Tetragonal WPd3Cu2 from first principles

WPd3Cu2 was modelled from WPt3Cu2 (P4/mmm) by replacing Pt by Pd.

Our DFT code relaxed the cell in r2SCAN, with our DFT code's soft PAW datasets, plane waves to 500 eV, Gaussian smearing of 0.1 eV. A copy was also relaxed with the hybrid HSE06 (our DFT code).

Computing times, on virtual CPUs of a shared Intel Xeon server
Method | k-points | One run
r2SCAN (our DFT code) | 12×12×3 | 90 s on 1 CPU
MS-PBEl (VASP) | 12×12×3 | not given
r2SCAN+SOC (our DFT code) | 12×12×3 | 2.8 min on 1 CPU
HSE06 (our DFT code) | 10×10×3 | 81 s on 4 CPUs
PBEsol+DMFT (w2dynamics) | 18×18×4 | not given
One run is the wall time to compute the 6-atom cell from scratch, at fixed geometry with those k-points, plus any analysis of its bands, orbitals and charges, which differs between methods. DMFT's k-points and times are for primitive cells, which can have fewer atoms, and one run covers its bands and all the iterations of its loop.

The plasma energy is the unscreened one, from the bands' slopes on the Fermi surface, which was sampled on a fine grid of its own, and not on the k-mesh. It is not the plasmon's energy, which is shifted by transitions between bands. Among metals that have been measured, Drude fits to optical data mostly come within 10% of such values for simple and noble metals. They are up to about 40% lower for transition metals and their compounds, and lower still for strongly correlated ones. The mean over directions is a root mean square. Spin-orbit coupling can matter with W: in tests on metals with 5d elements, it lowered the plasma energy by 5% typically and 17% at most. The resistivity is only the part that phonons cause in a perfect, ordered crystal, by the Boltzmann equation with harmonic phonons and no thermal expansion. In tests, half of 74 compounds measured 1.1 to 2 times r2SCAN's value, or 1.2 to 2.1 times PBEsol's, in part from their defects. A quarter measured more, carbides often several times as much, and a few about a third less than was computed. Spin-orbit coupling is left out, and can matter with W: in tests with Ta, W, Re, Ir and Pt, leaving it out put the resistivity 4 to 36% low. The mean over directions is the inverse of the mean conductivity, and is near a polycrystal's value. HSE06 tends to make a metal's bands too wide and its moments too large, so a GGA is often nearer to measurement.

Tetragonal, P4/mmm (No. 123), with a = 2.782 Å, c = 10.732 Å
Cu 2g (0, 0, 0.3430)
W 1a (0, 0, 0)
Pd 1d (1/2, 1/2, 1/2), 2h (1/2, 1/2, 0.1781)

Property | Method and value
Formation energy (eV/atom) | r2SCAN gives −0.060, HSE06 gives −0.118
Volume per atom (Å³) | r2SCAN gives 13.84, HSE06 gives 13.96
Resistivity from phonons at 300 K (mean over directions), in μΩ cm | r2SCAN gives 14.8
Drude plasma energy (mean over directions), in eV | r2SCAN gives 5.45

It has no band gap in r2SCAN, and the states at the Fermi level are mainly Pd d and W d. It has none in HSE06 either. Dynamical mean-field theory (PBEsol+DMFT in w2dynamics; U = 5.1 eV and J = 0.7 eV on Pd d) describes the paramagnet at 600 K. Such results depend on U and J. The paramagnet is a Fermi liquid. It has a mass enhancement of 1.0 and no large unscreened d moment.

At 0 K, r2SCAN finds no imaginary vibration in a supercell of 300 atoms.